Relaxed structures: SnGeTe4

Biaxial strain was applied to SnGeTe4 in the (010) plane. Positive strain is tensile. The atoms and the rest of the lattice relaxed, so that the only stress is the imposed one.

SnGeTe4 (Cmc21), relaxed in LDA (CP2K):
{"group": "Cmc2_1", "cell": {"a": 4.185, "b": 14.406, "c": 11.749}, "sites": [["Ge", "4a", 0, 0.3028, 0.0193], ["Sn", "4a", 0, 0.3073, 0.2662], ["Te", "4a", 0, 0.0426, 0.7554], ["Te", "4a", 0, 0.0518, 0.5216], ["Te", "4a", 0, 0.3347, 0.5086], ["Te", "4a", 0, 0.3393, 0.79]]}

SnGeTe4 (Cmc21), -0.75% biaxial strain in the (010) plane, relaxed in rev-vdW-DF2 (VASP):
{"group": "Cmc2_1", "cell": {"a": 4.229, "b": 14.803, "c": 11.852}, "sites": [["Ge", "4a", 0, 0.3001, 0.0172], ["Sn", "4a", 0, 0.306, 0.2674], ["Te", "4a", 0, 0.0438, 0.7543], ["Te", "4a", 0, 0.0544, 0.5222], ["Te", "4a", 0, 0.3367, 0.51], ["Te", "4a", 0, 0.3412, 0.7899]]}

SnGeTe4 (Cmc21), -0.75% biaxial strain in the (010) plane, relaxed in LDA (CP2K):
{"group": "Cmc2_1", "cell": {"a": 4.151, "b": 14.622, "c": 11.659}, "sites": [["Ge", "4a", 0, 0.3008, 0.0196], ["Sn", "4a", 0, 0.3074, 0.2663], ["Te", "4a", 0, 0.0442, 0.7552], ["Te", "4a", 0, 0.0552, 0.5199], ["Te", "4a", 0, 0.335, 0.5098], ["Te", "4a", 0, 0.3379, 0.7901]]}

SnGeTe4 (Cmc21), +0.75% biaxial strain in the (010) plane, relaxed in rev-vdW-DF2 (VASP):
{"group": "Cmc2_1", "cell": {"a": 4.292, "b": 14.478, "c": 12.031}, "sites": [["Ge", "4a", 0, 0.3023, 0.0165], ["Sn", "4a", 0, 0.3052, 0.2676], ["Te", "4a", 0, 0.0423, 0.7535], ["Te", "4a", 0, 0.0505, 0.5249], ["Te", "4a", 0, 0.3369, 0.5076], ["Te", "4a", 0, 0.3435, 0.7909]]}

SnGeTe4 (Cmc21), +0.75% biaxial strain in the (010) plane, relaxed in LDA (CP2K):
{"group": "Cmc2_1", "cell": {"a": 4.214, "b": 14.246, "c": 11.835}, "sites": [["Ge", "4a", 0, 0.3041, 0.0191], ["Sn", "4a", 0, 0.3073, 0.266], ["Te", "4a", 0, 0.0413, 0.7551], ["Te", "4a", 0, 0.0493, 0.5229], ["Te", "4a", 0, 0.3345, 0.5076], ["Te", "4a", 0, 0.3401, 0.7902]]}

SnGeTe4 (Cmc21), +1.5% biaxial strain in the (010) plane, relaxed in rev-vdW-DF2 (VASP):
{"group": "Cmc2_1", "cell": {"a": 4.324, "b": 14.352, "c": 12.121}, "sites": [["Ge", "4a", 0, 0.3021, 0.0164], ["Sn", "4a", 0, 0.305, 0.2678], ["Te", "4a", 0, 0.042, 0.7526], ["Te", "4a", 0, 0.0498, 0.5258], ["Te", "4a", 0, 0.3377, 0.5064], ["Te", "4a", 0, 0.3441, 0.792]]}

SnGeTe4 (Cmc21), +1.5% biaxial strain in the (010) plane, relaxed in LDA (CP2K):
{"group": "Cmc2_1", "cell": {"a": 4.245, "b": 14.108, "c": 11.923}, "sites": [["Ge", "4a", 0, 0.3045, 0.0191], ["Sn", "4a", 0, 0.3072, 0.2658], ["Te", "4a", 0, 0.0405, 0.7546], ["Te", "4a", 0, 0.0481, 0.5242], ["Te", "4a", 0, 0.335, 0.5065], ["Te", "4a", 0, 0.3407, 0.7909]]}

SnGeTe4 (Cmc21), +1.5% biaxial strain in the (010) plane, other dimensions held, relaxed in rev-vdW-DF2 (VASP):
{"group": "Cmc2_1", "cell": {"a": 4.324, "b": 14.635, "c": 12.121}, "sites": [["Ge", "4a", 0, 0.302, 0.0156], ["Sn", "4a", 0, 0.304, 0.2686], ["Te", "4a", 0, 0.0447, 0.7525], ["Te", "4a", 0, 0.0523, 0.5259], ["Te", "4a", 0, 0.3358, 0.5068], ["Te", "4a", 0, 0.3432, 0.7917]]}

SnGeTe4 (Cmc21), +1.5% biaxial strain in the (010) plane, other dimensions held, relaxed in LDA (CP2K):
{"group": "Cmc2_1", "cell": {"a": 4.245, "b": 14.421, "c": 11.923}, "sites": [["Ge", "4a", 0, 0.3024, 0.0184], ["Sn", "4a", 0, 0.3053, 0.2671], ["Te", "4a", 0, 0.045, 0.7536], ["Te", "4a", 0, 0.0531, 0.5236], ["Te", "4a", 0, 0.3346, 0.5064], ["Te", "4a", 0, 0.3404, 0.7919]]}
